Relaxed structures: SnGeS4

In SnGeS4, every Ge atom was replaced by Si or Ti. Each began in the structure of SnGeS4, and the atoms and the lattice relaxed within its symmetry.

SnTiS4 (P2/m), held on the lattice of SnGeS4, relaxed in PBE+D3(BJ) (VASP):
{"group": "P2/m", "cell": {"a": 5.766, "b": 3.539, "c": 6.15, "beta": 90.15}, "sites": [["S", "2m", 0.2469, 0, 0.3521], ["S", "2n", 0.2535, 0.5, 0.8222], ["Sn", "1a", 0, 0, 0], ["Ti", "1f", 0, 0.5, 0.5]]}
